Relaxed structures: WMoSe4

Superlattices of WMoSe4 and WReSe4 were built with (0001) interfaces. Each has n planes of Mo and then n of Re, and n was varied. Each stands free: its atoms and lattice relaxed, so the two kinds of layer share one in-plane lattice. The two pure crystals are given unstrained, in the same structure.

W2ReMoSe8 (P-6m2), 2 + 2 superlattice, spin-polarized, unstable to distortion according to a learned potential, relaxed in PBE+D3(BJ) (GPAW):
{"group": "P-6m2", "cell": {"a": 3.273, "c": 50.788}, "sites": [["Mo", "2g", 0, 0, 0.3744], ["Re", "2g", 0, 0, 0.1244], ["Se", "2g", 0, 0, 0.0333], ["Se", "2g", 0, 0, 0.2157], ["Se", "2g", 0, 0, 0.2822], ["Se", "2g", 0, 0, 0.4668], ["Se", "2h", "1/3", "2/3", 0.0915], ["Se", "2h", "1/3", "2/3", 0.1573], ["Se", "2h", "1/3", "2/3", 0.3414], ["Se", "2h", "1/3", "2/3", 0.4074], ["W", "1c", "1/3", "2/3", 0], ["W", "1d", "1/3", "2/3", 0.5], ["W", "2h", "1/3", "2/3", 0.2489]]}

WReSe4 (P-6m2), unstable to distortion according to a learned potential, relaxed in LDA (VASP):
{"group": "P-6m2", "cell": {"a": 3.23, "c": 12.777}, "sites": [["Re", "1f", "2/3", "1/3", 0.5], ["Se", "2h", "1/3", "2/3", 0.3682], ["Se", "2i", "2/3", "1/3", 0.1319], ["W", "1c", "1/3", "2/3", 0]]}
